Relaxed structures: LaY5Sb6

Shear strain was applied to LaY5Sb6 between [100] and [010]. The strain is the decrease of the right angle between them, in hundredths of a radian. Indices refer to the conventional cell of the ordered crystal (C2/m). On the cubic axes of the simpler crystal in which Y and La aren't told apart, [010] is of the type <110> and [100] is of the type <211>. Only the atoms relaxed in the strained cells.

LaY5Sb6 (C2/m), +1.5% shear strain between [100] and [010], relaxed in r2SCAN (VASP):
{"group": "P-1", "cell": {"a": 7.632, "b": 7.681, "c": 7.684, "alpha": 70.5, "beta": 80.58, "gamma": 60.65}, "sites": [["La", "1a", 0, 0, 0], ["Sb", "2i", 0.0001, 0.2565, 0.2529], ["Sb", "2i", 0.3404, 0.5744, 0.2552], ["Sb", "2i", 0.3407, 0.0852, 0.7449], ["Y", "1g", 0, 0.5, 0.5], ["Y", "2i", 0.3283, 0.8357, 0.5004], ["Y", "2i", 0.3349, 0.3329, 0]]}

LaY5Sb6 (C2/m), +1.5% shear strain between [100] and [010], relaxed in PBEsol (VASP):
{"group": "P-1", "cell": {"a": 7.519, "b": 7.561, "c": 7.564, "alpha": 70.43, "beta": 80.56, "gamma": 60.68}, "sites": [["La", "1a", 0, 0, 0], ["Sb", "2i", 0.0002, 0.2569, 0.2522], ["Sb", "2i", 0.3404, 0.5742, 0.2557], ["Sb", "2i", 0.3407, 0.0855, 0.7445], ["Y", "1g", 0, 0.5, 0.5], ["Y", "2i", 0.3269, 0.8364, 0.5005], ["Y", "2i", 0.3354, 0.3327, 0]]}

LaY5Sb6 (C2/m), +3% shear strain between [100] and [010], relaxed in r2SCAN (VASP):
{"group": "P-1", "cell": {"a": 7.582, "b": 7.682, "c": 7.684, "alpha": 70.5, "beta": 80.77, "gamma": 61.3}, "sites": [["La", "1a", 0, 0, 0], ["Sb", "2i", 0.0003, 0.2564, 0.2529], ["Sb", "2i", 0.3403, 0.5745, 0.2552], ["Sb", "2i", 0.3409, 0.0852, 0.7449], ["Y", "1g", 0, 0.5, 0.5], ["Y", "2i", 0.3283, 0.8355, 0.5009], ["Y", "2i", 0.3349, 0.3331, 0]]}

LaY5Sb6 (C2/m), +3% shear strain between [100] and [010], relaxed in PBEsol (VASP):
{"group": "P-1", "cell": {"a": 7.47, "b": 7.562, "c": 7.564, "alpha": 70.43, "beta": 80.75, "gamma": 61.33}, "sites": [["La", "1a", 0, 0, 0], ["Sb", "2i", 0.0004, 0.2568, 0.2522], ["Sb", "2i", 0.3402, 0.5744, 0.2558], ["Sb", "2i", 0.3408, 0.0856, 0.7445], ["Y", "1g", 0, 0.5, 0.5], ["Y", "2i", 0.3269, 0.8363, 0.5009], ["Y", "2i", 0.3354, 0.333, 0]]}

LaY5Sb6 (C2/m), +4.5% shear strain between [100] and [010], relaxed in r2SCAN (VASP):
{"group": "P-1", "cell": {"a": 7.533, "b": 7.683, "c": 7.685, "alpha": 70.49, "beta": 80.97, "gamma": 61.95}, "sites": [["La", "1a", 0, 0, 0], ["Sb", "2i", 0.0004, 0.2564, 0.2529], ["Sb", "2i", 0.3402, 0.5747, 0.2552], ["Sb", "2i", 0.3411, 0.0852, 0.745], ["Y", "1g", 0, 0.5, 0.5], ["Y", "2i", 0.3283, 0.8353, 0.5013], ["Y", "2i", 0.3349, 0.3334, 0]]}

LaY5Sb6 (C2/m), +4.5% shear strain between [100] and [010], relaxed in PBEsol (VASP):
{"group": "P-1", "cell": {"a": 7.421, "b": 7.563, "c": 7.564, "alpha": 70.43, "beta": 80.95, "gamma": 61.98}, "sites": [["La", "1a", 0, 0, 0], ["Sb", "2i", 0.0006, 0.2568, 0.2522], ["Sb", "2i", 0.3401, 0.5746, 0.2558], ["Sb", "2i", 0.341, 0.0856, 0.7446], ["Y", "1g", 0, 0.5, 0.5], ["Y", "2i", 0.3269, 0.8361, 0.5014], ["Y", "2i", 0.3354, 0.3333, 0]]}
